Relaxed structures: CsRbO6Cl2

In CsRbO6Cl2, one Cl atom in 6 (site 2 of 2) was replaced by Se, Te or I. All runs used one cell of 30 atoms, in which the atoms and the lattice relaxed.

CsRbO6Cl2 (R3m), relaxed in PBE+D4 (CP2K) (doubtful: it relaxed to a cell whose proportions differ from the given one's by over 8%):
{"group": "R3m", "cell": {"a": 6.297, "c": 16.963}, "sites": [["Cl", "3a", 0, 0, 0.2475], ["Cl", "3a", 0, 0, 0.7433], ["Cs", "3a", 0, 0, 0.478], ["O", "9b", 0.0736, 0.5368, 0.4437], ["O", "9b", 0.0737, 0.5368, 0.9478], ["Rb", "3a", 0, 0, 0.9809]]}

Se substituting for Cl (site 2 of 2) in CsRbO6Cl2 (R3m), 1 in 6, spin-polarized, relaxed in PBE (VASP):
30
Lattice="-6.2823 0 0 3.1412 -5.4407 0 0 0 18.649" pbc="T T T"
Cl -3.141 -1.814 1.431
O -3.141 -3.214 1.998
O -4.354 -1.113 1.998
O -1.928 -1.113 1.998
Cs 0 -3.627 2.841
Cl 0 0 4.658
O -1.928 -4.74 5.221
O 1.928 -4.74 5.221
O 0 -1.401 5.221
Rb -3.141 -1.814 6.047
Cl 0 -3.627 7.599
O 0 -5.028 8.165
O -1.213 -2.927 8.165
O 1.213 -2.927 8.165
Cs 0 0 9.003
Cl -3.141 -1.814 10.834
O -3.141 -3.217 11.392
O -4.356 -1.112 11.392
O -1.926 -1.112 11.392
Rb 0 -3.627 12.234
Se 0 0 13.833
O -1.758 -4.642 14.379
O 1.758 -4.642 14.379
O 0 -1.598 14.379
Cs -3.141 -1.814 15.288
Cl 0 -3.627 17.128
O 0 -5.028 17.694
O -1.213 -2.927 17.694
O 1.213 -2.927 17.694
Rb 0 0 18.554

Te substituting for Cl (site 2 of 2) in CsRbO6Cl2 (R3m), 1 in 6, spin-polarized, relaxed in PBE (VASP):
30
Lattice="-6.3766 0 0 3.1883 -5.5223 0 0 0 18.0653" pbc="T T T"
Cl -3.188 -1.841 1.442
O -3.188 -3.241 2.01
O -4.401 -1.141 2.01
O -1.976 -1.141 2.01
Cs 0 -3.682 2.694
Cl 0 0 4.479
O -1.976 -4.822 5.045
O 1.976 -4.822 5.045
O 0 -1.4 5.045
Rb -3.188 -1.841 5.738
Cl 0 -3.682 7.32
O 0 -5.083 7.885
O -1.214 -2.981 7.885
O 1.214 -2.981 7.885
Cs 0 0 8.575
Cl -3.188 -1.841 10.454
O -3.188 -3.246 11.01
O -4.405 -1.138 11.01
O -1.971 -1.138 11.01
Rb 0 -3.682 11.846
Te 0 0 13.277
O -1.695 -4.66 13.966
O 1.695 -4.66 13.966
O 0 -1.725 13.966
Cs -3.188 -1.841 14.87
Cl 0 -3.682 16.648
O 0 -5.082 17.221
O -1.213 -2.981 17.221
O 1.213 -2.981 17.221
Rb 0 0 17.976

I substituting for Cl (site 2 of 2) in CsRbO6Cl2 (R3m), 1 in 6, relaxed in PBE (VASP):
30
Lattice="-6.3711 0 0 3.1856 -5.5175 0 0 0 18.0168" pbc="T T T"
Cl -3.186 -1.839 1.453
O -3.186 -3.239 2.022
O -4.398 -1.139 2.022
O -1.973 -1.139 2.022
Cs 0 -3.678 2.671
Cl 0 0 4.463
O -1.973 -4.818 5.03
O 1.973 -4.818 5.03
O 0 -1.4 5.03
Rb -3.186 -1.839 5.682
Cl 0 -3.678 7.296
O 0 -5.08 7.861
O -1.214 -2.977 7.861
O 1.214 -2.977 7.861
Cs 0 0 8.511
Cl -3.186 -1.839 10.428
O -3.186 -3.243 10.987
O -4.402 -1.137 10.987
O -1.97 -1.137 10.987
Rb 0 -3.678 11.847
I 0 0 13.136
O -1.765 -4.697 13.933
O 1.765 -4.697 13.933
O 0 -1.64 13.933
Cs -3.186 -1.839 14.875
Cl 0 -3.678 16.624
O 0 -5.078 17.198
O -1.212 -2.978 17.198
O 1.212 -2.978 17.198
Rb 0 0 17.886

I substituting for Cl (site 2 of 2) in CsRbO6Cl2 (R3m), 1 in 6, relaxed in LDA (SIESTA) (doubtful: it relaxed to a cell whose proportions differ from the given one's by over 8%):
30
Lattice="-6.051 0 0 3.0255 -5.2403 0 0 0 15.5384" pbc="T T T"
Cl -3.025 -1.747 1.22
O -3.025 -3.152 1.81
O -4.243 -1.044 1.81
O -1.808 -1.044 1.81
Cs 0 -3.494 2.2
Cl 0 0 3.794
O -1.808 -4.537 4.384
O 1.808 -4.537 4.384
O 0 -1.406 4.384
Rb -3.025 -1.747 4.733
Cl 0 -3.494 6.312
O 0 -4.901 6.896
O -1.219 -2.79 6.896
O 1.219 -2.79 6.896
Cs 0 0 7.248
Cl -3.025 -1.747 8.897
O -3.025 -3.157 9.476
O -4.247 -1.042 9.476
O -1.804 -1.042 9.476
Rb 0 -3.494 9.98
I 0 0 11.335
O -1.574 -4.402 12.152
O 1.574 -4.402 12.152
O 0 -1.676 12.152
Cs -3.025 -1.747 12.721
Cl 0 -3.494 14.256
O 0 -4.899 14.857
O -1.217 -2.791 14.857
O 1.217 -2.791 14.857
Rb 0 0 15.205

I substituting for Cl (site 2 of 2) in CsRbO6Cl2 (R3m), 1 in 6, relaxed in PBE+D4 (CP2K):
30
Lattice="-6.366 0 0 3.183 -5.5131 0 0 0 16.9854" pbc="T T T"
Cl -3.183 -1.838 1.377
O -3.183 -3.254 1.951
O -4.409 -1.13 1.951
O -1.957 -1.13 1.951
Cs 0 -3.675 2.46
Cl 0 0 4.189
O -1.957 -4.805 4.763
O 1.957 -4.805 4.763
O 0 -1.416 4.763
Rb -3.183 -1.838 5.253
Cl 0 -3.675 6.921
O 0 -5.093 7.49
O -1.228 -2.966 7.49
O 1.228 -2.966 7.49
Cs 0 0 7.977
Cl -3.183 -1.838 9.798
O -3.183 -3.259 10.361
O -4.414 -1.127 10.361
O -1.952 -1.127 10.361
Rb 0 -3.675 11.012
I 0 0 12.391
O -1.71 -4.663 13.194
O 1.71 -4.663 13.194
O 0 -1.701 13.194
Cs -3.183 -1.838 13.963
Cl 0 -3.675 15.627
O 0 -5.091 16.209
O -1.226 -2.968 16.209
O 1.226 -2.968 16.209
Rb 0 0 16.719
